VW2AlC2 (P63/mmc)

VW2AlC2 was modelled from TiW2AlC2 (P63/mmc) by replacing Ti by V.

How was it computed?
Structure relaxed by r2SCAN in the program VASP. Relaxed separately: the machine-learned potential PET-OMat-S.

Computing times, on virtual CPUs of a shared Intel Xeon server
Method | k-points | One run
r2SCAN (VASP) | 12×12×2 | not given
r2SCAN (GPAW) | 12×12×2 | 5.7 min on 8 CPUs
TASK (VASP) | 12×12×2 | not given
LAK (VASP) | 12×12×2 | not given
PET-OMat-S | n/a | under 1 s on 1 CPU
PBEsol+DMFT (w2dynamics) | 16×16×2 | not given
One run is the wall time to compute the 12-atom cell from scratch, at fixed geometry with those k-points, plus any analysis of its bands, orbitals and charges, which differs between methods. DMFT's k-points and times are for primitive cells, which can have fewer atoms, and one run covers its bands and all the iterations of its loop.

The formation energy's elemental references include diamond-cubic C. The density of states is a broadened average over interpolated bands, and can be 20% or more from the value at the Fermi level itself.

Where are the atoms?
The crystal is hexagonal, P63/mmc (No. 194), with a = 2.960 Å, c = 18.672 Å. Its sites are C 4f (2/3, 1/3, 0.0651); Al 2b (0, 0, 1/4); V 2a (0, 0, 0); W 4f (1/3, 2/3, 0.1309).

What does the calculation predict?
Property | Method and value
Formation energy (eV/atom) | r2SCAN gives −0.236, PET-OMat-S gives −0.227
Volume per atom (Å³) | r2SCAN gives 11.80, PET-OMat-S gives 11.90
Bulk modulus (GPa) | PET-OMat-S gives 242
Density of states within 0.4 eV of E_F (states/eV per atom) | r2SCAN gives 0.65

It has no band gap in r2SCAN, and the states at the Fermi level are mainly W d and V d. Dynamical mean-field theory (PBEsol+DMFT in w2dynamics; U = 4.9 eV and J = 0.64 eV on V d) describes the paramagnet at 600 K. Such results depend on U and J. The paramagnet is a Fermi liquid. It has a mass enhancement of 1.1 and no large unscreened d moment.

What is known of its stability?
At 0 K, PET-OMat-S finds no imaginary vibration in a supercell of 48 atoms.